Computed properties of RbLaCuO3 (Imm2)

The starting structure is that of Sr2CuO3 (Immm), with Sr replaced by equal parts of Rb and La in one ordered arrangement.

Method
PBEsol: plane-wave DFT (VASP), gave the structure
MACE-MPA-0: machine-learned potential, relaxed for itself

Computing times, on virtual CPUs of a shared server
Method | k-points | One run
PBEsol (VASP) | 10×10×10 | 4.2 min on 2 CPUs
revTPSS (VASP) | 10×10×10 | 8.9 min on 6 CPUs
MACE-MPA-0 | n/a | under 1 s on 1 CPU
One run is the wall time to compute the 6-atom cell from scratch, at fixed geometry with those k-points, plus any analysis of its bands, orbitals and charges, which differs between methods.

A machine-learned potential finds that this structure, once disturbed, distorts and gains at least 55 meV per atom. The density of states is a broadened average over interpolated bands, and can be 20% or more from the value at the Fermi level itself. The k-mesh alone can make changes of about 3% in the density of states, so its trend here is hardly resolved.

Structure
The crystal is orthorhombic (Imm2). Its primitive cell in POSCAR format:
RbLaCuO3
1.0
-3.6585 0 0
0 4.0566 0
1.8293 -2.0283 -6.1517
O Cu Rb La
3 1 1 1
Direct
0.9811 0.9811 0.9621
0.8546 0.3546 0.7092
0.1664 0.6664 0.3328
0.0079 0.5079 0.0158
0.6423 0.1423 0.2847
0.3477 0.8477 0.6954

Stability
At 0 K, local-orbital PW91 in the program SIESTA finds it unstable, with imaginary vibration at the zone centre (down to 106i cm⁻¹).

Properties
Method | Formation energy (eV/atom) | Volume per atom (Å³) | Density of states at E_F (states/eV per atom) | Highest phonon at Γ (cm⁻¹)
PBEsol | −1.886 | 15.22 | 0.15 | n/a
MACE-MPA-0 | −1.941 | 15.99 | n/a | 504

It has no band gap in PBEsol, and the states at the Fermi level are mainly Cu d and O p.